Relaxed structures: Sr4OCl6

In Sr4OCl6, one Sr atom in 16 (10-fold site) was replaced by K, Ba or Pb. All runs used one cell of 44 atoms, in which the atoms and the lattice relaxed.

Sr4OCl6 (P63mc), relaxed in HSE06:
{"group": "P6_3mc", "cell": {"a": 9.51, "c": 7.262}, "sites": [["Cl", "6c", 0.0693, 0.5347, 0.2817], ["Cl", "6c", 0.1412, 0.2824, 0.9584], ["O", "2b", "1/3", "2/3", 0.6748], ["Sr", "2b", "1/3", "2/3", 0.9989], ["Sr", "6c", 0.1973, 0.3946, 0.5701]]}

Sr4OCl6 (P63mc), relaxed in PBEsol:
{"group": "P6_3mc", "cell": {"a": 9.388, "c": 7.141}, "sites": [["Cl", "6c", 0.0666, 0.5333, 0.2814], ["Cl", "6c", 0.1418, 0.2835, 0.9602], ["O", "2b", "1/3", "2/3", 0.6732], ["Sr", "2b", "1/3", "2/3", 0.0004], ["Sr", "6c", 0.1967, 0.3933, 0.5685]]}

Sr4OCl6 (P63mc), relaxed in r2SCAN:
{"group": "P6_3mc", "cell": {"a": 9.491, "c": 7.226}, "sites": [["Cl", "6c", 0.0672, 0.5336, 0.719], ["Cl", "6c", 0.1407, 0.2813, 0.04], ["O", "2b", "1/3", "2/3", 0.3262], ["Sr", "2b", "1/3", "2/3", 0.0006], ["Sr", "6c", 0.1968, 0.3936, 0.4306]]}

Sr4OCl6 (P63mc), relaxed in r2SCAN+rVV10:
{"group": "P6_3mc", "cell": {"a": 9.437, "c": 7.162}, "sites": [["Cl", "6c", 0.0655, 0.5328, 0.2804], ["Cl", "6c", 0.14, 0.2801, 0.9612], ["O", "2b", "1/3", "2/3", 0.673], ["Sr", "2b", "1/3", "2/3", 0], ["Sr", "6c", 0.1964, 0.3928, 0.5687]]}

K substituting for Sr (10-fold site) in Sr4OCl6 (P63mc), 1 in 16, spin-polarized, relaxed in HSE06:
{"group": "P3m1", "cell": {"a": 9.558, "c": 14.506}, "sites": [["Cl", "3d", 0.0578, 0.5289, 0.853], ["Cl", "3d", 0.0732, 0.5366, 0.354], ["Cl", "3d", 0.1342, 0.2685, 0.0244], ["Cl", "3d", 0.1428, 0.2855, 0.519], ["Cl", "3d", 0.2792, 0.1396, 0.2754], ["Cl", "3d", 0.2799, 0.1399, 0.7679], ["Cl", "3d", 0.5328, 0.0655, 0.1123], ["Cl", "3d", 0.5354, 0.0707, 0.6074], ["K", "1b", "1/3", "2/3", 0.9919], ["O", "1b", "1/3", "2/3", 0.1808], ["O", "1b", "1/3", "2/3", 0.6612], ["O", "1c", "2/3", "1/3", 0.4128], ["O", "1c", "2/3", "1/3", 0.9146], ["Sr", "1b", "1/3", "2/3", 0.4992], ["Sr", "1c", "2/3", "1/3", 0.2508], ["Sr", "1c", "2/3", "1/3", 0.7522], ["Sr", "3d", 0.1868, 0.3736, 0.215], ["Sr", "3d", 0.1979, 0.3958, 0.7159], ["Sr", "3d", 0.3936, 0.1968, 0.9632], ["Sr", "3d", 0.3963, 0.1981, 0.4685]]}

K substituting for Sr (10-fold site) in Sr4OCl6 (P63mc), 1 in 16, spin-polarized, relaxed in PBEsol:
{"group": "P3m1", "cell": {"a": 9.414, "c": 14.239}, "sites": [["Cl", "3d", 0.0539, 0.527, 0.8546], ["Cl", "3d", 0.0655, 0.5327, 0.358], ["Cl", "3d", 0.134, 0.2681, 0.0217], ["Cl", "3d", 0.1423, 0.2846, 0.5198], ["Cl", "3d", 0.2807, 0.1404, 0.7671], ["Cl", "3d", 0.2829, 0.1415, 0.272], ["Cl", "3d", 0.5324, 0.0647, 0.1101], ["Cl", "3d", 0.5337, 0.0674, 0.6076], ["K", "1b", "1/3", "2/3", 0.9962], ["O", "1b", "1/3", "2/3", 0.1816], ["O", "1b", "1/3", "2/3", 0.6632], ["O", "1c", "2/3", "1/3", 0.4132], ["O", "1c", "2/3", "1/3", 0.915], ["Sr", "1b", "1/3", "2/3", 0.4987], ["Sr", "1c", "2/3", "1/3", 0.2481], ["Sr", "1c", "2/3", "1/3", 0.7494], ["Sr", "3d", 0.1915, 0.3831, 0.2142], ["Sr", "3d", 0.1965, 0.3931, 0.7178], ["Sr", "3d", 0.3894, 0.1947, 0.9649], ["Sr", "3d", 0.3923, 0.1962, 0.4675]]}

K substituting for Sr (10-fold site) in Sr4OCl6 (P63mc), 1 in 16, spin-polarized, relaxed in r2SCAN:
{"group": "P3m1", "cell": {"a": 9.535, "c": 14.397}, "sites": [["Cl", "3d", 0.0563, 0.5282, 0.855], ["Cl", "3d", 0.0708, 0.5354, 0.3546], ["Cl", "3d", 0.1338, 0.2676, 0.0226], ["Cl", "3d", 0.142, 0.284, 0.5181], ["Cl", "3d", 0.2789, 0.1395, 0.7664], ["Cl", "3d", 0.2789, 0.1395, 0.2741], ["Cl", "3d", 0.5314, 0.0627, 0.1122], ["Cl", "3d", 0.5339, 0.0677, 0.608], ["K", "1b", "1/3", "2/3", 0.9942], ["O", "1b", "1/3", "2/3", 0.1817], ["O", "1b", "1/3", "2/3", 0.6622], ["O", "1c", "2/3", "1/3", 0.4134], ["O", "1c", "2/3", "1/3", 0.915], ["Sr", "1b", "1/3", "2/3", 0.4991], ["Sr", "1c", "2/3", "1/3", 0.2501], ["Sr", "1c", "2/3", "1/3", 0.7515], ["Sr", "3d", 0.1871, 0.3741, 0.2146], ["Sr", "3d", 0.1975, 0.395, 0.7169], ["Sr", "3d", 0.3924, 0.1962, 0.9633], ["Sr", "3d", 0.3946, 0.1973, 0.4689]]}

K substituting for Sr (10-fold site) in Sr4OCl6 (P63mc), 1 in 16, spin-polarized, relaxed in r2SCAN+rVV10:
{"group": "P3m1", "cell": {"a": 9.482, "c": 14.255}, "sites": [["Cl", "3d", 0.0552, 0.5276, 0.856], ["Cl", "3d", 0.0692, 0.5346, 0.3548], ["Cl", "3d", 0.1334, 0.2669, 0.0214], ["Cl", "3d", 0.1414, 0.2828, 0.5174], ["Cl", "3d", 0.278, 0.139, 0.7655], ["Cl", "3d", 0.2783, 0.1391, 0.2734], ["Cl", "3d", 0.5305, 0.061, 0.1122], ["Cl", "3d", 0.5328, 0.0656, 0.6084], ["K", "1b", "1/3", "2/3", 0.9951], ["O", "1b", "1/3", "2/3", 0.1818], ["O", "1b", "1/3", "2/3", 0.6628], ["O", "1c", "2/3", "1/3", 0.4138], ["O", "1c", "2/3", "1/3", 0.9155], ["Sr", "1b", "1/3", "2/3", 0.499], ["Sr", "1c", "2/3", "1/3", 0.2497], ["Sr", "1c", "2/3", "1/3", 0.7511], ["Sr", "3d", 0.1869, 0.3738, 0.2147], ["Sr", "3d", 0.1973, 0.3946, 0.7175], ["Sr", "3d", 0.3918, 0.1959, 0.9635], ["Sr", "3d", 0.3938, 0.1969, 0.4693]]}

Ba substituting for Sr (10-fold site) in Sr4OCl6 (P63mc), 1 in 16, relaxed in HSE06:
{"group": "P3m1", "cell": {"a": 9.523, "c": 14.604}, "sites": [["Ba", "1b", "1/3", "2/3", 0.002], ["Cl", "3d", 0.0618, 0.5309, 0.8537], ["Cl", "3d", 0.068, 0.534, 0.3607], ["Cl", "3d", 0.1373, 0.2747, 0.0239], ["Cl", "3d", 0.1412, 0.2825, 0.5198], ["Cl", "3d", 0.2802, 0.1401, 0.7699], ["Cl", "3d", 0.2843, 0.1421, 0.2718], ["Cl", "3d", 0.534, 0.0681, 0.1082], ["Cl", "3d", 0.5353, 0.0705, 0.6084], ["O", "1b", "1/3", "2/3", 0.1712], ["O", "1b", "1/3", "2/3", 0.6613], ["O", "1c", "2/3", "1/3", 0.4118], ["O", "1c", "2/3", "1/3", 0.9129], ["Sr", "1b", "1/3", "2/3", 0.5003], ["Sr", "1c", "2/3", "1/3", 0.2504], ["Sr", "1c", "2/3", "1/3", 0.7512], ["Sr", "3d", 0.1966, 0.3931, 0.2186], ["Sr", "3d", 0.197, 0.394, 0.7128], ["Sr", "3d", 0.394, 0.197, 0.9638], ["Sr", "3d", 0.3956, 0.1978, 0.4652]]}

Ba substituting for Sr (10-fold site) in Sr4OCl6 (P63mc), 1 in 16, relaxed in PBEsol:
{"group": "P3m1", "cell": {"a": 9.4, "c": 14.355}, "sites": [["Ba", "1b", "1/3", "2/3", 0.0013], ["Cl", "3d", 0.059, 0.5295, 0.854], ["Cl", "3d", 0.0654, 0.5327, 0.3607], ["Cl", "3d", 0.1375, 0.275, 0.0233], ["Cl", "3d", 0.1418, 0.2836, 0.5188], ["Cl", "3d", 0.2812, 0.1406, 0.769], ["Cl", "3d", 0.2855, 0.1428, 0.2709], ["Cl", "3d", 0.5326, 0.0652, 0.1083], ["Cl", "3d", 0.5339, 0.0679, 0.6086], ["O", "1b", "1/3", "2/3", 0.1719], ["O", "1b", "1/3", "2/3", 0.6622], ["O", "1c", "2/3", "1/3", 0.4124], ["O", "1c", "2/3", "1/3", 0.9138], ["Sr", "1b", "1/3", "2/3", 0.4994], ["Sr", "1c", "2/3", "1/3", 0.2495], ["Sr", "1c", "2/3", "1/3", 0.7505], ["Sr", "3d", 0.1959, 0.3918, 0.2193], ["Sr", "3d", 0.1964, 0.3928, 0.7136], ["Sr", "3d", 0.3928, 0.1964, 0.9646], ["Sr", "3d", 0.3944, 0.1972, 0.4659]]}

Ba substituting for Sr (10-fold site) in Sr4OCl6 (P63mc), 1 in 16, relaxed in r2SCAN:
{"group": "P3m1", "cell": {"a": 9.507, "c": 14.53}, "sites": [["Ba", "1b", "1/3", "2/3", 0.002], ["Cl", "3d", 0.0593, 0.5296, 0.8541], ["Cl", "3d", 0.0658, 0.5329, 0.361], ["Cl", "3d", 0.1365, 0.273, 0.0232], ["Cl", "3d", 0.1407, 0.2814, 0.5189], ["Cl", "3d", 0.279, 0.1395, 0.769], ["Cl", "3d", 0.2832, 0.1416, 0.271], ["Cl", "3d", 0.5329, 0.0657, 0.1086], ["Cl", "3d", 0.5342, 0.0684, 0.6088], ["O", "1b", "1/3", "2/3", 0.172], ["O", "1b", "1/3", "2/3", 0.6618], ["O", "1c", "2/3", "1/3", 0.4122], ["O", "1c", "2/3", "1/3", 0.9135], ["Sr", "1b", "1/3", "2/3", 0.4999], ["Sr", "1c", "2/3", "1/3", 0.2501], ["Sr", "1c", "2/3", "1/3", 0.7509], ["Sr", "3d", 0.196, 0.3919, 0.219], ["Sr", "3d", 0.1965, 0.393, 0.7131], ["Sr", "3d", 0.393, 0.1965, 0.9641], ["Sr", "3d", 0.3947, 0.1973, 0.4655]]}

Ba substituting for Sr (10-fold site) in Sr4OCl6 (P63mc), 1 in 16, relaxed in r2SCAN+rVV10:
{"group": "P3m1", "cell": {"a": 9.452, "c": 14.392}, "sites": [["Ba", "1b", "1/3", "2/3", 0.0018], ["Cl", "3d", 0.0575, 0.5288, 0.8544], ["Cl", "3d", 0.0642, 0.5321, 0.3611], ["Cl", "3d", 0.1359, 0.2717, 0.0226], ["Cl", "3d", 0.1401, 0.2802, 0.5182], ["Cl", "3d", 0.2777, 0.1389, 0.7684], ["Cl", "3d", 0.2821, 0.1411, 0.2703], ["Cl", "3d", 0.532, 0.0641, 0.1089], ["Cl", "3d", 0.5334, 0.0667, 0.609], ["O", "1b", "1/3", "2/3", 0.1725], ["O", "1b", "1/3", "2/3", 0.6623], ["O", "1c", "2/3", "1/3", 0.4126], ["O", "1c", "2/3", "1/3", 0.914], ["Sr", "1b", "1/3", "2/3", 0.4995], ["Sr", "1c", "2/3", "1/3", 0.2497], ["Sr", "1c", "2/3", "1/3", 0.7507], ["Sr", "3d", 0.1956, 0.3912, 0.2193], ["Sr", "3d", 0.1962, 0.3923, 0.7135], ["Sr", "3d", 0.3923, 0.1962, 0.9645], ["Sr", "3d", 0.3939, 0.197, 0.4658]]}

Pb substituting for Sr (10-fold site) in Sr4OCl6 (P63mc), 1 in 16, relaxed in HSE06:
{"group": "P3m1", "cell": {"a": 9.525, "c": 14.497}, "sites": [["Cl", "3d", 0.0604, 0.5302, 0.8567], ["Cl", "3d", 0.071, 0.5355, 0.357], ["Cl", "3d", 0.1404, 0.2808, 0.022], ["Cl", "3d", 0.142, 0.2841, 0.5203], ["Cl", "3d", 0.2799, 0.1399, 0.7693], ["Cl", "3d", 0.2805, 0.1402, 0.2718], ["Cl", "3d", 0.5346, 0.0692, 0.1102], ["Cl", "3d", 0.5349, 0.0698, 0.6082], ["O", "1b", "1/3", "2/3", 0.1605], ["O", "1b", "1/3", "2/3", 0.6629], ["O", "1c", "2/3", "1/3", 0.4127], ["O", "1c", "2/3", "1/3", 0.9132], ["Pb", "1b", "1/3", "2/3", 0.0082], ["Sr", "1b", "1/3", "2/3", 0.501], ["Sr", "1c", "2/3", "1/3", 0.2507], ["Sr", "1c", "2/3", "1/3", 0.7507], ["Sr", "3d", 0.1949, 0.3898, 0.2153], ["Sr", "3d", 0.1977, 0.3953, 0.7165], ["Sr", "3d", 0.3949, 0.1974, 0.4663], ["Sr", "3d", 0.3949, 0.1975, 0.9635]]}

Pb substituting for Sr (10-fold site) in Sr4OCl6 (P63mc), 1 in 16, relaxed in PBEsol:
{"group": "P3m1", "cell": {"a": 9.402, "c": 14.249}, "sites": [["Cl", "3d", 0.0592, 0.5296, 0.8578], ["Cl", "3d", 0.068, 0.534, 0.3576], ["Cl", "3d", 0.141, 0.2819, 0.0203], ["Cl", "3d", 0.1424, 0.2848, 0.5196], ["Cl", "3d", 0.2816, 0.1408, 0.7686], ["Cl", "3d", 0.2819, 0.141, 0.2706], ["Cl", "3d", 0.5334, 0.0668, 0.6087], ["Cl", "3d", 0.5334, 0.0668, 0.1102], ["O", "1b", "1/3", "2/3", 0.1625], ["O", "1b", "1/3", "2/3", 0.6639], ["O", "1c", "2/3", "1/3", 0.4137], ["O", "1c", "2/3", "1/3", 0.9139], ["Pb", "1b", "1/3", "2/3", 0.0054], ["Sr", "1b", "1/3", "2/3", 0.5001], ["Sr", "1c", "2/3", "1/3", 0.25], ["Sr", "1c", "2/3", "1/3", 0.7498], ["Sr", "3d", 0.1947, 0.3895, 0.2155], ["Sr", "3d", 0.197, 0.394, 0.7171], ["Sr", "3d", 0.3935, 0.1968, 0.4669], ["Sr", "3d", 0.3938, 0.1969, 0.9646]]}

Pb substituting for Sr (10-fold site) in Sr4OCl6 (P63mc), 1 in 16, relaxed in r2SCAN:
{"group": "P3m1", "cell": {"a": 9.508, "c": 14.418}, "sites": [["Cl", "3d", 0.0587, 0.5293, 0.8576], ["Cl", "3d", 0.0688, 0.5344, 0.3576], ["Cl", "3d", 0.1396, 0.2792, 0.0208], ["Cl", "3d", 0.1414, 0.2828, 0.5195], ["Cl", "3d", 0.2791, 0.1395, 0.7685], ["Cl", "3d", 0.2796, 0.1398, 0.2709], ["Cl", "3d", 0.5336, 0.0671, 0.1105], ["Cl", "3d", 0.5337, 0.0673, 0.6087], ["O", "1b", "1/3", "2/3", 0.1611], ["O", "1b", "1/3", "2/3", 0.6635], ["O", "1c", "2/3", "1/3", 0.4134], ["O", "1c", "2/3", "1/3", 0.9138], ["Pb", "1b", "1/3", "2/3", 0.0073], ["Sr", "1b", "1/3", "2/3", 0.5007], ["Sr", "1c", "2/3", "1/3", 0.2505], ["Sr", "1c", "2/3", "1/3", 0.7504], ["Sr", "3d", 0.1945, 0.3891, 0.2153], ["Sr", "3d", 0.1972, 0.3944, 0.7169], ["Sr", "3d", 0.3938, 0.1969, 0.4667], ["Sr", "3d", 0.3939, 0.197, 0.964]]}

Pb substituting for Sr (10-fold site) in Sr4OCl6 (P63mc), 1 in 16, relaxed in r2SCAN+rVV10:
{"group": "P3m1", "cell": {"a": 9.454, "c": 14.28}, "sites": [["Cl", "3d", 0.0574, 0.5287, 0.8581], ["Cl", "3d", 0.0671, 0.5335, 0.3579], ["Cl", "3d", 0.139, 0.278, 0.02], ["Cl", "3d", 0.1408, 0.2815, 0.5189], ["Cl", "3d", 0.2781, 0.139, 0.7679], ["Cl", "3d", 0.2787, 0.1393, 0.2702], ["Cl", "3d", 0.5328, 0.0655, 0.6091], ["Cl", "3d", 0.5328, 0.0656, 0.1107], ["O", "1b", "1/3", "2/3", 0.1615], ["O", "1b", "1/3", "2/3", 0.664], ["O", "1c", "2/3", "1/3", 0.4139], ["O", "1c", "2/3", "1/3", 0.9143], ["Pb", "1b", "1/3", "2/3", 0.0063], ["Sr", "1b", "1/3", "2/3", 0.5004], ["Sr", "1c", "2/3", "1/3", 0.2502], ["Sr", "1c", "2/3", "1/3", 0.7501], ["Sr", "3d", 0.1944, 0.3887, 0.2155], ["Sr", "3d", 0.1968, 0.3937, 0.7172], ["Sr", "3d", 0.3931, 0.1965, 0.467], ["Sr", "3d", 0.3932, 0.1966, 0.9645]]}
